Relaxed structures: InGaSTe

Hydrostatic pressure was applied to InGaSTe. The atoms and the lattice relaxed at each pressure.

InGaSTe (Ima2), unstable to distortion according to a learned potential, relaxed in r2SCAN (doubtful):
{"group": "Ima2", "cell": {"a": 6.813, "b": 7.773, "c": 8.518}, "sites": [["Ga", "4a", 0, 0, 0.2989], ["In", "4a", 0, 0, 0.7494], ["S", "4b", 0.25, 0.6743, 0.3921], ["Te", "4b", 0.25, 0.203, 0.5596]]}

InGaSTe (Ima2), unstable to distortion according to a learned potential, relaxed in PBEsol:
{"group": "Ima2", "cell": {"a": 6.705, "b": 7.575, "c": 8.133}, "sites": [["Ga", "4a", 0, 0, 0.2834], ["In", "4a", 0, 0, 0.7553], ["S", "4b", 0.25, 0.6831, 0.4057], ["Te", "4b", 0.25, 0.2091, 0.5556]]}

InGaSTe (Ima2), unstable to distortion according to a learned potential, relaxed in PBE0:
{"group": "Ima2", "cell": {"a": 6.806, "b": 7.774, "c": 8.536}, "sites": [["Ga", "4a", 0, 0, 0.2952], ["In", "4a", 0, 0, 0.7497], ["S", "4b", 0.25, 0.6725, 0.392], ["Te", "4b", 0.25, 0.2035, 0.5631]]}

InGaSTe (Ima2), at 1.5 GPa, relaxed in r2SCAN:
{"group": "Ima2", "cell": {"a": 6.753, "b": 7.699, "c": 8.109}, "sites": [["Ga", "4a", 0, 0, 0.2815], ["In", "4a", 0, 0, 0.7575], ["S", "4b", 0.25, 0.6785, 0.4057], ["Te", "4b", 0.25, 0.2006, 0.5553]]}

InGaSTe (Ima2), at 1.5 GPa, relaxed in PBEsol:
{"group": "Ima2", "cell": {"a": 6.644, "b": 7.551, "c": 7.792}, "sites": [["Ga", "4a", 0, 0, 0.2664], ["In", "4a", 0, 0, 0.7637], ["S", "4b", 0.25, 0.6856, 0.4199], ["Te", "4b", 0.25, 0.203, 0.55]]}

InGaSTe (Ima2), at 1.5 GPa, relaxed in PBE0:
{"group": "Ima2", "cell": {"a": 6.735, "b": 7.774, "c": 7.991}, "sites": [["Ga", "4a", 0, 0, 0.2688], ["In", "4a", 0, 0, 0.7613], ["S", "4b", 0.25, 0.6743, 0.4132], ["Te", "4b", 0.25, 0.1963, 0.5566]]}

InGaSTe (Ima2), at 3 GPa, relaxed in r2SCAN:
{"group": "Ima2", "cell": {"a": 6.702, "b": 7.616, "c": 7.887}, "sites": [["Ga", "4a", 0, 0, 0.2723], ["In", "4a", 0, 0, 0.7618], ["S", "4b", 0.25, 0.682, 0.4136], ["Te", "4b", 0.25, 0.1997, 0.5523]]}

InGaSTe (Ima2), at 3 GPa, relaxed in PBEsol:
{"group": "Ima2", "cell": {"a": 6.589, "b": 7.474, "c": 7.619}, "sites": [["Ga", "4a", 0, 0, 0.2585], ["In", "4a", 0, 0, 0.7679], ["S", "4b", 0.25, 0.6896, 0.4272], ["Te", "4b", 0.25, 0.2008, 0.5463]]}

InGaSTe (Ima2), at 3 GPa, relaxed in PBE0:
{"group": "Ima2", "cell": {"a": 6.678, "b": 7.682, "c": 7.799}, "sites": [["Ga", "4a", 0, 0, 0.7608], ["In", "4a", 0, 0, 0.2649], ["S", "4b", 0.25, 0.1775, 0.4208], ["Te", "4b", 0.25, 0.6956, 0.5535]]}

InGaSTe (Ima2), at 4.5 GPa, relaxed in r2SCAN (doubtful):
{"group": "Ima2", "cell": {"a": 6.659, "b": 7.531, "c": 7.74}, "sites": [["Ga", "4a", 0, 0, 0.2671], ["In", "4a", 0, 0, 0.7645], ["S", "4b", 0.25, 0.6853, 0.4186], ["Te", "4b", 0.25, 0.1996, 0.5498]]}

InGaSTe (Ima2), at 4.5 GPa, relaxed in PBEsol:
{"group": "Ima2", "cell": {"a": 6.565, "b": 7.365, "c": 7.511}, "sites": [["Ga", "4a", 0, 0, 0.7568], ["In", "4a", 0, 0, 0.2698], ["S", "4b", 0.25, 0.1945, 0.4296], ["Te", "4b", 0.25, 0.7018, 0.5439]]}

InGaSTe (Ima2), at 4.5 GPa, relaxed in PBE0:
{"group": "Ima2", "cell": {"a": 6.63, "b": 7.583, "c": 7.677}, "sites": [["Ga", "4a", 0, 0, 0.2577], ["In", "4a", 0, 0, 0.7667], ["S", "4b", 0.25, 0.6811, 0.4247], ["Te", "4b", 0.25, 0.1962, 0.5509]]}

InGaSTe (Ima2), at 6 GPa, relaxed in r2SCAN (doubtful):
{"group": "Ima2", "cell": {"a": 6.62, "b": 7.45, "c": 7.629}, "sites": [["Ga", "4a", 0, 0, 0.7639], ["In", "4a", 0, 0, 0.2664], ["S", "4b", 0.25, 0.1885, 0.422], ["Te", "4b", 0.25, 0.6999, 0.5477]]}

InGaSTe (Ima2), at 6 GPa, relaxed in PBEsol:
{"group": "Ima2", "cell": {"a": 6.565, "b": 7.241, "c": 7.394}, "sites": [["Ga", "4a", 0, 0, 0.2552], ["In", "4a", 0, 0, 0.7726], ["S", "4b", 0.25, 0.7015, 0.4313], ["Te", "4b", 0.25, 0.2023, 0.5408]]}

InGaSTe (Ima2), at 6 GPa, relaxed in PBE0:
{"group": "Ima2", "cell": {"a": 6.588, "b": 7.491, "c": 7.581}, "sites": [["Ga", "4a", 0, 0, 0.2559], ["In", "4a", 0, 0, 0.768], ["S", "4b", 0.25, 0.6846, 0.4274], ["Te", "4b", 0.25, 0.1969, 0.5486]]}
